SrNi3VO8 (R-3m)

The starting structure is that of CaNi4O8 (R-3m), with the Ni on one of its sites replaced by V, and Ca replaced by Sr.

VASP relaxed the atoms and the lattice in PBE+U, with PBE PAW potentials (O, V_pv, Ni_pv, Sr_sv), a 520 eV cutoff, Gaussian smearing of 0.05 eV, U = 3.25 eV on V d, U = 6.2 eV on Ni d and 5×5×5 k-points along the computed cell's own vectors. r2SCAN was run once at that geometry, with no U, from the same starting spins. The spins are collinear and spin–orbit coupling is left out, so no moment has an orbital part. An atom's moment is the part within a sphere round it, so the atoms' moments needn't add up to the cell's. In a test, such moments on V to Ni lay typically 0.2 to 0.4 μB from measured ordered moments. In a test, a search of spin orders like the one below ended with antiparallel spins for three in four known antiferromagnets, and with parallel ones for seven in eight ferromagnets.

Computing times, on virtual CPUs of a shared server
Method | k-points | Work | Runs | Total CPU time
PBE+U (VASP) | 5×5×5 | 1 cell of 13 atoms, relaxed | 14 | 9.8 h
r2SCAN (VASP) | 5×5×5 | 1 cell of 13 atoms, fixed geometry | 1 | 43 min
A total includes any relaxation, mostly from another method's geometry, and further runs for band edges, spin states, other properties or references, whose cells and meshes can differ.

A machine-learned potential finds that the relaxed structure, once disturbed, distorts and gains about 11 meV per atom or more. In a metal, r2SCAN tends to overstate moments. The PBE+U formation energy is against the pure elements, each relaxed by the same method but with no U on V or Ni. It includes the fitted corrections of Wang et al. (2021) that the Materials Project uses: −0.687 eV for each O, −1.700 eV for each V and −2.541 eV for each Ni. In a test on known compounds, such values lay typically 0.05 eV per atom from measured enthalpies, and over 0.18 in one case of ten. It doesn't show whether the crystal is stable against other compounds.

The crystal is trigonal, R-3m (No. 166, hexagonal axes), with a = 5.813 Å, c = 17.545 Å. These and the sites are of the conventional cell, and the computed one has 13 atoms.

Element | Site | Position | Spin moment in PBE+U (μB) | Spin moment in r2SCAN (μB)
O | 6c | 0, 0, 0.2812 | −0.33 | −0.12
O | 18h | 0.1581, 0.3163, 0.0605 | −0.07 | 0.02
V | 3a | 0, 0, 0 | 0.26 | 0.42
Ni | 9e | 0, 1/2, 0 | 1.34 | 0.90
Sr | 3b | 0, 0, 1/2 | 0.00 | 0.00

Property | Method and value
Net spin moment of the 13-atom cell | PBE+U gives 3.00 μB, r2SCAN gives 3.00 μB
Formation energy | PBE+U gives −1.658 eV/atom
Volume | PBE+U gives 13.16 Å³ per atom

In PBE+U the state given has parallel spins, and no gap or one of under 0.1 eV. Its spins started with sizes of 3 μB on V and 3 μB on Ni. The crystal was first relaxed from a start with parallel spins, and two other patterns of signs were then tried at that geometry. The first state is the one given. The nearest other had antiparallel spins that cancel, and lay within 1 meV per atom of Ni of it, above or below. So small a difference leaves the true order open. The relaxation kept the symmetry of the atoms and their starting spins. Any distortions of under 0.02 Å were then averaged out.